Crystal record: Mn2Fe3Zn3 (Pmmm)

Mn2Fe3Zn3 was built from Mn2Fe3Ga3 (Pmmm) by replacing Ga by Zn.

r2SCAN: meta-GGA DFT (VASP), gave the structure
PBEsol: plane-wave DFT (VASP), relaxed for itself
MACE-MPA-0: machine-learned potential, relaxed for itself

Computing times, on virtual CPUs of a shared Intel Xeon server
Method | k-points | One run
r2SCAN (VASP) | 11×10×5 | not given
PBEsol (VASP) | 11×10×5 | not given
MACE-MPA-0 | n/a | under 1 s on 1 CPU
PBEsol+DMFT (w2dynamics) | 10×10×4 | 8.5 min on 16 CPUs
One run is the wall time to compute the 8-atom cell from scratch, at fixed geometry with those k-points, plus any analysis of its bands, orbitals and charges, which differs between methods. DMFT's k-points and times are for primitive cells, which can have fewer atoms, and one run covers its bands and all the iterations of its loop.

r2SCAN tends to overstate a metal's moments. The formation energy's elemental references include antiferromagnetic fcc Mn. The density of states is a broadened average over interpolated bands, and can be 20% or more from the value at the Fermi level itself. The spins were started parallel, and another order may lie lower.

{"space_group": "Pmmm (No. 47)", "abc_angstrom": [3.563, 3.736, 7.754], "angles": [90, 90, 90], "sites": [["Mn", "2q", 0, 0, 0.2512], ["Fe", "1b", 0.5, 0, 0], ["Fe", "1e", 0, 0.5, 0], ["Fe", "1g", 0, 0.5, 0.5], ["Zn", "1d", 0.5, 0, 0.5], ["Zn", "2t", 0.5, 0.5, 0.245]]}

At 0 K, MACE-MPA-0 finds no imaginary vibration in a supercell of 32 atoms.

Property | Method and value
Formation energy (eV/atom) | r2SCAN gives −0.013, PBEsol gives 0.074, MACE-MPA-0 gives 0.051
Spin moment per atom (μB) | r2SCAN gives 1.79, PBEsol gives 1.47
Volume per atom (Å³) | r2SCAN gives 12.90, PBEsol gives 11.99, MACE-MPA-0 gives 12.84
Bulk modulus (GPa) | MACE-MPA-0 gives 121
Density of states at E_F (states/eV per atom) | r2SCAN gives 0.56, PBEsol gives 0.77

It has no band gap in r2SCAN, and the states at the Fermi level are mainly Fe d and Mn d. Dynamical mean-field theory (PBEsol+DMFT in w2dynamics; U = 6.6 eV and J = 0.82 eV on Fe d; U = 6 eV and J = 0.76 eV on Mn d) describes the paramagnet at 600 K. Such results depend on U and J. The paramagnet is a bad metal, in which d electrons of Mn and Fe scatter too strongly to form quasiparticles, so it has no mass enhancement. It has unscreened d moments of up to 3.2 μB.